Computed properties of Ta4PdCu (P4/mmm)

This crystal was derived from Zr4PdCu (P4/mmm) by replacing Zr by Ta.

We optimised the atoms and lattice with plane-wave r2SCAN in VASP, keeping the symmetry. We then ran the hybrid HSE06 (VASP) and RPA@r2SCAN (VASP) on the result. For comparison we relaxed it with PBEsol (GPAW).

Computing times, on virtual CPUs of a shared Intel Xeon server
Method | k-points | One run
r2SCAN (VASP) | 11×11×3 | not given
r2SCAN (GPAW) | 11×11×3 | 2 min on 8 CPUs
PBEsol (GPAW) | 11×11×3 | 69 s on 2 CPUs
LAK (VASP) | 11×11×3 | not given
HSE06 (VASP) | 12×12×4 | not given
RPA@r2SCAN (VASP) | n/a | not given
One run is the wall time to compute the 6-atom cell from scratch, at fixed geometry with those k-points, plus any analysis of its bands, orbitals and charges, which differs between methods. HSE06 (VASP) takes its exact exchange from every second k-point along each axis. The RPA's time for a cell covers about twenty starts of its program, on the primitive cell and several k-meshes, which count as one run.

The cell's proportions changed by 33% as it relaxed. A machine-learned potential finds that this structure, once disturbed, distorts and gains at least 23 meV per atom. The RPA's numerical error is about 5 meV per atom in a crystal with a clear gap and 15 in one without, or at times three times that, so it doesn't resolve smaller differences. HSE06 tends to make a metal's bands too wide and its moments too large, so a GGA is often nearer to measurement. The density of states is a broadened average over interpolated bands, and can be 20% or more from the value at the Fermi level itself.

data_Ta4PdCu
_symmetry_space_group_name_H-M 'P4/mmm'
_symmetry_Int_Tables_number 123
_cell_length_a 2.794
_cell_length_b 2.794
_cell_length_c 12.635
_cell_angle_alpha 90
_cell_angle_beta 90
_cell_angle_gamma 90
loop_
_atom_site_label
_atom_site_fract_x
_atom_site_fract_y
_atom_site_fract_z
Cu1 0.5 0.5 0.5
Ta1 0 0 0.3446
Ta2 0.5 0.5 0.1641
Pd1 0 0 0

Formation energy (eV/atom): r2SCAN gives −0.055, PBEsol gives −0.069, RPA@r2SCAN gives −0.063
Volume per atom (Å³): r2SCAN gives 16.43, PBEsol gives 16.14
Density of states at E_F (states/eV per atom): r2SCAN gives 1.00, HSE06 gives 0.69, PBEsol gives 0.99
Highest phonon at Γ (cm⁻¹): PBEsol gives 213

It has no band gap in r2SCAN, and the states at the Fermi level are mainly Ta d. It has none in HSE06 either. The machine-learned potential SevenNet-l3i5 has no result, as it relaxes the crystal to another structure. The force field EAM has no result, as it relaxes the crystal to another structure.

At 0 K, r2SCAN finds it unstable against strain.